Orthorhombic NbAuLi from first principles

NbAuLi was built from NbAuAg (Cmme) by replacing Ag by Li.

Our DFT code relaxed the cell in r2SCAN, with our DFT code's soft PAW datasets, plane waves to 500 eV, Gaussian smearing of 0.1 eV. A copy was also relaxed with the hybrid HSE06 (our DFT code), PBEsol (our DFT code) and the hybrid HISS (our DFT code).

Computing times, on virtual CPUs of a shared Intel Xeon server
Method | k-points | One run
r2SCAN (our DFT code) | 13×13×3 | 2.5 min on 1 CPU
PBEsol (our DFT code) | 13×13×3 | 1.9 min on 1 CPU
r2SCAN+SOC (our DFT code) | 13×13×3 | 4.2 min on 2 CPUs
rMS-RPBEl (VASP) | 13×13×3 | not given
HISS (our DFT code) | 11×11×3 | 2.2 min on 4 CPUs
HSE06 (our DFT code) | 11×11×3 | 2 min on 4 CPUs
PBEsol+DMFT (w2dynamics) | 12×12×4 | not given
One run is the wall time to compute the 6-atom cell from scratch, at fixed geometry with those k-points, plus any analysis of its bands, orbitals and charges, which differs between methods. DMFT's k-points and times are for primitive cells, which can have fewer atoms, and one run covers its bands and all the iterations of its loop.

HSE06 tends to make a metal's bands too wide and its moments too large, so a GGA is often nearer to measurement. HISS tends to make a metal's bands too wide and its moments too large, so a GGA is often nearer to measurement. HISS is a doubly range-separated hybrid on PBE, with exact exchange only at middle range. The density of states is a broadened average over interpolated bands, and can be 20% or more from the value at the Fermi level itself.

Property | Method and value
Formation energy (eV/atom) | r2SCAN gives −0.241, HSE06 gives −0.222, PBEsol gives −0.236
Volume per atom (Å³) | r2SCAN gives 16.93, HSE06 gives 16.89, PBEsol gives 16.49, HISS gives 16.96
Density of states at E_F (states/eV per atom) | r2SCAN gives 0.44, HSE06 gives 0.34, PBEsol gives 0.45, HISS gives 0.29
Highest phonon at Γ (cm⁻¹) | r2SCAN gives 350, PBEsol gives 363

It has no band gap in r2SCAN. It has none in HISS or HSE06 either. Dynamical mean-field theory (PBEsol+DMFT in w2dynamics; U = 3 eV and J = 0.48 eV on Nb d) describes the paramagnet at 600 K. Such results depend on U and J. The paramagnet is a Fermi liquid. It has a mass enhancement of 1.1 and no large unscreened d moment.

At 0 K, r2SCAN finds no imaginary vibration at the zone centre. The machine-learned potential SevenNet-0 relaxes the crystal into a higher symmetry, or very nearly so.

The crystal is orthorhombic (Cmme). Its primitive cell in POSCAR format:
NbAuLi
1.0
1.9726 -2.0404 0
1.9726 2.0404 0
0 0 12.6187
Nb Li Au
2 2 2
Direct
0.25 0.75 0.09
0.75 0.25 0.91
0.25 0.75 0.4039
0.75 0.25 0.5961
0.25 0.75 0.7386
0.75 0.25 0.2614